Relaxed structures: Si3N4

In Si3N4, one N atom in 16 (site 1 of 2) was replaced by C, O or S. All runs used one cell of 28 atoms, in which the atoms and the lattice relaxed.

O substituting for N (site 1 of 2) in Si3N4 (P63/m), 1 in 16, relaxed in PBE (VASP):
{"group": "P-6", "cell": {"a": 7.666, "c": 5.906}, "sites": [["N", "1f", "2/3", "1/3", 0.5], ["N", "2h", "1/3", "2/3", 0.2486], ["N", "3j", 0.0319, 0.3303, 0], ["N", "3k", 0.0332, 0.3308, 0.5], ["N", "6l", 0.3317, 0.2991, 0.2507], ["O", "1e", "2/3", "1/3", 0], ["Si", "3j", 0.3939, 0.226, 0], ["Si", "3k", 0.4053, 0.2281, 0.5], ["Si", "6l", 0.1764, 0.4067, 0.25]]}

S substituting for N (site 1 of 2) in Si3N4 (P63/m), 1 in 16, spin-polarized, relaxed in PBE (VASP):
{"group": "P-6", "cell": {"a": 7.78, "c": 5.956}, "sites": [["N", "1f", "2/3", "1/3", 0.5], ["N", "2h", "1/3", "2/3", 0.2522], ["N", "3j", 0.0433, 0.3329, 0], ["N", "3k", 0.0286, 0.3411, 0.5], ["N", "6l", 0.3126, 0.2862, 0.2585], ["S", "1e", "2/3", "1/3", 0], ["Si", "3j", 0.3499, 0.2041, 0], ["Si", "3k", 0.4061, 0.2296, 0.5], ["Si", "6l", 0.1756, 0.4089, 0.2558]]}
